Relaxed structures: CuAlSSe

The amount of Pt in CuAlSSe was varied, by putting it in place of one Cu atom in cells of 28 and 16 atoms. In each cell the atoms and the lattice relaxed.

CuAlSSe (R3m), relaxed in r2SCAN (VASP):
{"group": "R3m", "cell": {"a": 3.853, "c": 18.825}, "sites": [["Al", "3a", 0, 0, 0.4854], ["Cu", "3a", 0, 0, 0.019], ["S", "3a", 0, 0, 0.3701], ["Se", "3a", 0, 0, 0.8755]]}

CuAlSSe (R3m), relaxed in PBE (GPAW):
{"group": "R3m", "cell": {"a": 3.893, "c": 19.186}, "sites": [["Al", "3a", 0, 0, 0.5158], ["Cu", "3a", 0, 0, 0.9782], ["S", "3a", 0, 0, 0.6303], ["Se", "3a", 0, 0, 0.1256]]}

Pt substituting for Cu in CuAlSSe (R3m), 14.3% Pt, relaxed in r2SCAN (VASP):
{"group": "R3", "cell": {"a": 10.17, "c": 19.015}, "sites": [["Al", "3a", 0, 0, 0.4861], ["Al", "9b", 0.0421, 0.2117, 0.1484], ["Al", "9b", 0.1475, 0.7207, 0.4866], ["Cu", "9b", 0.0413, 0.2296, 0.6786], ["Cu", "9b", 0.1412, 0.71, 0.017], ["Pt", "3a", 0, 0, 0.057], ["S", "3a", 0, 0, 0.3705], ["S", "9b", 0.0487, 0.254, 0.0351], ["S", "9b", 0.1396, 0.7092, 0.3713], ["Se", "3a", 0, 0, 0.8748], ["Se", "9b", 0.0383, 0.2373, 0.5387], ["Se", "9b", 0.1366, 0.7149, 0.8784]]}

Pt substituting for Cu in CuAlSSe (R3m), 14.3% Pt, relaxed in LDA (VASP):
{"group": "R3", "cell": {"a": 10.039, "c": 18.614}, "sites": [["Al", "3a", 0, 0, 0.4863], ["Al", "9b", 0.0423, 0.2124, 0.1488], ["Al", "9b", 0.1483, 0.7206, 0.4876], ["Cu", "9b", 0.0404, 0.2291, 0.6761], ["Cu", "9b", 0.1403, 0.709, 0.0157], ["Pt", "3a", 0, 0, 0.0544], ["S", "3a", 0, 0, 0.3685], ["S", "9b", 0.049, 0.2547, 0.0332], ["S", "9b", 0.1397, 0.7081, 0.3699], ["Se", "3a", 0, 0, 0.88], ["Se", "9b", 0.0369, 0.2371, 0.5411], ["Se", "9b", 0.1368, 0.7148, 0.8812]]}

Pt substituting for Cu in CuAlSSe (R3m), 14.3% Pt, relaxed in PBE (GPAW):
{"group": "R3", "cell": {"a": 10.279, "c": 19.306}, "sites": [["Al", "3a", 0, 0, 0.5145], ["Al", "9b", 0.054, 0.814, 0.1813], ["Al", "9b", 0.1625, 0.4532, 0.5184], ["Cu", "9b", 0.0439, 0.8083, 0.6483], ["Cu", "9b", 0.1444, 0.4361, 0.9861], ["Pt", "3a", 0, 0, 0.9423], ["S", "3a", 0, 0, 0.6297], ["S", "9b", 0.0428, 0.8062, 0.2962], ["S", "9b", 0.1296, 0.4142, 0.6315], ["Se", "3a", 0, 0, 0.1266], ["Se", "9b", 0.0485, 0.8034, 0.7888], ["Se", "9b", 0.1346, 0.4291, 0.1283]]}

Pt substituting for Cu in CuAlSSe (R3m), 25% Pt, relaxed in r2SCAN (VASP):
{"group": "R3m", "cell": {"a": 7.68, "c": 19.307}, "sites": [["Al", "3a", 0, 0, 0.4875], ["Al", "9b", 0.1734, 0.3467, 0.8146], ["Cu", "9b", 0.0041, 0.5021, 0.0155], ["Pt", "3a", 0, 0, 0.0551], ["S", "3a", 0, 0, 0.3729], ["S", "9b", 0.0147, 0.5074, 0.3675], ["Se", "3a", 0, 0, 0.8663], ["Se", "9b", 0.168, 0.3359, 0.2086]]}

Pt substituting for Cu in CuAlSSe (R3m), 25% Pt, relaxed in LDA (VASP):
{"group": "R3m", "cell": {"a": 7.581, "c": 18.867}, "sites": [["Al", "3a", 0, 0, 0.488], ["Al", "9b", 0.1729, 0.3458, 0.8155], ["Cu", "9b", 0.0048, 0.5024, 0.0121], ["Pt", "3a", 0, 0, 0.0548], ["S", "3a", 0, 0, 0.3709], ["S", "9b", 0.0156, 0.5078, 0.3659], ["Se", "3a", 0, 0, 0.8703], ["Se", "9b", 0.1677, 0.3354, 0.2118]]}

Pt substituting for Cu in CuAlSSe (R3m), 25% Pt, relaxed in PBE (GPAW):
{"group": "R3m", "cell": {"a": 7.762, "c": 19.751}, "sites": [["Al", "3a", 0, 0, 0.514], ["Al", "9b", 0.0131, 0.5066, 0.5199], ["Cu", "9b", 0.1684, 0.3367, 0.3139], ["Pt", "3a", 0, 0, 0.944], ["S", "3a", 0, 0, 0.6275], ["S", "9b", 0.173, 0.346, 0.9661], ["Se", "3a", 0, 0, 0.1356], ["Se", "9b", 0.0028, 0.5014, 0.1264]]}
